Relaxed structures: Mg2Cd3S3Se2

In Mg2Cd3S3Se2, every Mg atom was replaced by Zn, Sn or Hg. Each began in the structure of Mg2Cd3S3Se2, and the atoms and the lattice relaxed within its symmetry.

Zn2Cd3S3Se2 (Imm2), relaxed in HSE06 (VASP):
{"group": "Imm2", "cell": {"a": 4.075, "b": 4.094, "c": 29.294}, "sites": [["Cd", "2a", 0, 0, 0.4034], ["Cd", "2a", 0, 0, 0.602], ["Cd", "2a", 0, 0, 0.7904], ["S", "2b", 0, 0.5, 0.154], ["S", "2b", 0, 0.5, 0.5503], ["S", "2b", 0, 0.5, 0.7387], ["Se", "2b", 0, 0.5, 0.3471], ["Se", "2b", 0, 0.5, 0.9603], ["Zn", "2a", 0, 0, 0.0076], ["Zn", "2a", 0, 0, 0.1962]]}

Zn2Cd3S3Se2 (Imm2), relaxed in PBEsol (VASP):
{"group": "Imm2", "cell": {"a": 4.032, "b": 4.053, "c": 29.006}, "sites": [["Cd", "2a", 0, 0, 0.4036], ["Cd", "2a", 0, 0, 0.6021], ["Cd", "2a", 0, 0, 0.7899], ["S", "2b", 0, 0.5, 0.1542], ["S", "2b", 0, 0.5, 0.5503], ["S", "2b", 0, 0.5, 0.7381], ["Se", "2b", 0, 0.5, 0.347], ["Se", "2b", 0, 0.5, 0.9608], ["Zn", "2a", 0, 0, 0.008], ["Zn", "2a", 0, 0, 0.196]]}

Sn2Cd3S3Se2 (Imm2), unstable to distortion according to a learned potential, relaxed in PBEsol (VASP):
{"group": "Imm2", "cell": {"a": 4.278, "b": 4.354, "c": 31.533}, "sites": [["Cd", "2b", 0, 0.5, 0.2007], ["Cd", "2b", 0, 0.5, 0.3978], ["Cd", "2b", 0, 0.5, 0.6047], ["S", "2a", 0, 0, 0.3552], ["S", "2a", 0, 0, 0.7448], ["S", "2a", 0, 0, 0.9415], ["Se", "2a", 0, 0, 0.1534], ["Se", "2a", 0, 0, 0.5568], ["Sn", "2b", 0, 0.5, 0.7993], ["Sn", "2b", 0, 0.5, 0.9958]]}

Sn2Cd3S3Se2 (Imm2), unstable to distortion according to a learned potential, relaxed in r2SCAN (VASP):
{"group": "Imm2", "cell": {"a": 4.309, "b": 4.384, "c": 31.879}, "sites": [["Cd", "2a", 0, 0, 0.2006], ["Cd", "2a", 0, 0, 0.3978], ["Cd", "2a", 0, 0, 0.6048], ["S", "2b", 0, 0.5, 0.3551], ["S", "2b", 0, 0.5, 0.7447], ["S", "2b", 0, 0.5, 0.9416], ["Se", "2b", 0, 0.5, 0.1533], ["Se", "2b", 0, 0.5, 0.5568], ["Sn", "2a", 0, 0, 0.7993], ["Sn", "2a", 0, 0, 0.996]]}

Hg2Cd3S3Se2 (Imm2), relaxed in PBEsol (VASP):
{"group": "Imm2", "cell": {"a": 4.222, "b": 4.223, "c": 29.644}, "sites": [["Cd", "2a", 0, 0, 0.2059], ["Cd", "2a", 0, 0, 0.3979], ["Cd", "2a", 0, 0, 0.6004], ["Hg", "2a", 0, 0, 0.802], ["Hg", "2a", 0, 0, 0.9939], ["S", "2b", 0, 0.5, 0.3505], ["S", "2b", 0, 0.5, 0.7533], ["S", "2b", 0, 0.5, 0.9452], ["Se", "2b", 0, 0.5, 0.1531], ["Se", "2b", 0, 0.5, 0.5477]]}

Hg2Cd3S3Se2 (Imm2), relaxed in r2SCAN (VASP):
{"group": "Imm2", "cell": {"a": 4.257, "b": 4.259, "c": 29.873}, "sites": [["Cd", "2a", 0, 0, 0.2058], ["Cd", "2a", 0, 0, 0.3979], ["Cd", "2a", 0, 0, 0.6004], ["Hg", "2a", 0, 0, 0.802], ["Hg", "2a", 0, 0, 0.994], ["S", "2b", 0, 0.5, 0.3506], ["S", "2b", 0, 0.5, 0.7532], ["S", "2b", 0, 0.5, 0.9452], ["Se", "2b", 0, 0.5, 0.1531], ["Se", "2b", 0, 0.5, 0.5478]]}
